Ta3InC (Cmcm)

Ta3InC was built from Ta3GaC (Cmcm) by replacing Ga by In.

The geometry is from r2SCAN (our DFT code, 500 eV cutoff) under symmetry constraints. Values from the hybrid HSE06 (our DFT code), PBEsol (our DFT code) and the machine-learned potential PET-OMAD-S follow a separate relaxation.

Computing times, on virtual CPUs of a shared Intel Xeon server
Method | k-points | One run
r2SCAN (our DFT code) | 11×11×4 | 2.8 min on 1 CPU
PBEsol (our DFT code) | 11×11×4 | 96 s on 1 CPU
r2SCAN+SOC (our DFT code) | 11×11×4 | 2.5 min on 4 CPUs
OFR2 (VASP) | 11×11×4 | not given
HSE06 (our DFT code) | 10×10×4 | 94 s on 8 CPUs
HSE03 (our DFT code) | 10×10×4 | 84 s on 8 CPUs
PET-OMAD-S | n/a | under 1 s on 1 CPU
One run is the wall time to compute the 10-atom cell from scratch, at fixed geometry with those k-points, plus any analysis of its bands, orbitals and charges, which differs between methods.

The formation energy's elemental references include diamond-cubic C. HSE06 tends to make a metal's bands too wide and its moments too large, so a GGA is often nearer to measurement. The density of states is a broadened average over interpolated bands, and can be 20% or more from the value at the Fermi level itself.

Property | r2SCAN | HSE06 | PBEsol | PET-OMAD-S
Formation energy (eV/atom) | −0.324 | −0.362 | −0.291 | −0.320
Volume per atom (Å³) | 16.04 | 16.00 | 15.75 | 15.74
Bulk modulus (GPa) | n/a | n/a | 195 | 183
Density of states at E_F (states/eV per atom) | 0.37 | 0.26 | 0.46 | n/a
Highest phonon at Γ (cm⁻¹) | 749 | n/a | 723 | 743

It has no band gap in r2SCAN, and the states at the Fermi level are mainly Ta d. It has none in HSE06 or HSE03 either.

At 0 K, r2SCAN finds no imaginary vibration at the zone centre.

The crystal is orthorhombic (Cmcm). Its primitive cell in extended XYZ format, in Å:
10
Lattice="1.5324 -5.7046 0 1.5324 5.7046 0 0 0 9.172" pbc="T T T"
C 0 0 0
C 0 0 4.586
In 1.532 2.868 2.293
In 1.532 -2.868 6.879
Ta 1.532 -5.436 2.293
Ta 1.532 5.436 6.879
Ta 1.532 -1.449 0.171
Ta 1.532 1.449 9.001
Ta 1.532 1.449 4.757
Ta 1.532 -1.449 4.415